Relaxed structures: TaMo3N4

In TaMo3N4, every Mo atom was replaced by Ti, Ru or W. Each began in the structure of TaMo3N4, and the atoms and the lattice relaxed within its symmetry.

TaTi3N4 (P-3m1), relaxed in PBE (ABINIT):
{"group": "P-3m1", "cell": {"a": 2.933, "c": 10.923}, "sites": [["N", "2d", "1/3", "2/3", 0.6313], ["N", "2d", "1/3", "2/3", 0.8833], ["Ta", "1b", 0, 0, 0.5], ["Ti", "1a", 0, 0, 0], ["Ti", "2c", 0, 0, 0.2422]]}

TaRu3N4 (P-3m1), held on the lattice of TaMo3N4, relaxed in PBE (ABINIT):
{"group": "P-3m1", "cell": {"a": 2.874, "c": 11.52}, "sites": [["N", "2d", "1/3", "2/3", 0.6093], ["N", "2d", "1/3", "2/3", 0.8718], ["Ru", "1a", 0, 0, 0], ["Ru", "2c", 0, 0, 0.2347], ["Ta", "1b", 0, 0, 0.5]]}
